Crystal record: AlInGa2N2As2 (Pmm2)

This crystal was built from InGaNAs (Pmm2; itself made from GaAs by substitution) by making a 1 + 1 superlattice of In and Al (001) planes (on the ordered crystal's own axes).

Method
The geometry is from PBEsol (VASP, 520 eV cutoff) under symmetry constraints. Values from the machine-learned potential MACE-MPA-0 follow a separate relaxation.

Computing times, on virtual CPUs of a shared server
Method | k-points | One run
PBEsol (VASP) | 11×10×4 | 3.3 min on 2 CPUs
SCAN (VASP) | 11×10×4 | 5.4 min on 4 CPUs
MACE-MPA-0 | n/a | under 1 s on 1 CPU
One run is the wall time to compute the 8-atom cell from scratch, at fixed geometry with those k-points, plus any analysis of its bands, orbitals and charges, which differs between methods.

The density of states is a broadened average over interpolated bands, and can be 20% or more from the value at the Fermi level itself.

Structure
The crystal is orthorhombic (Pmm2). Its primitive cell in JSON:
{"lattice_angstrom": [[3.5892, 0.0, 0.0], [0.0, 3.69, 0.0], [0.0, 0.0, 10.4455]], "species": ["N", "N", "Ga", "Ga", "As", "As", "Al", "In"], "fractional": [[0.5, 0.0, 0.361], [0.5, 0.0, 0.8927], [0.0, 0.0, 0.4584], [0.0, 0.0, 0.99], [0.0, 0.5, 0.132], [0.0, 0.5, 0.6028], [0.5, 0.5, 0.2821], [0.5, 0.5, 0.7809]]}

Properties
Formation energy (eV/atom): PBEsol gives −0.188, MACE-MPA-0 gives −0.228
Volume per atom (Å³): PBEsol gives 17.29, MACE-MPA-0 gives 17.54
Bulk modulus (GPa): MACE-MPA-0 gives 81
Density of states within 0.4 eV of E_F (states/eV per atom): PBEsol gives 0.14

It has no band gap in PBEsol.

Stability
At 0 K, MACE-MPA-0 finds a vibration that is very soft or unstable.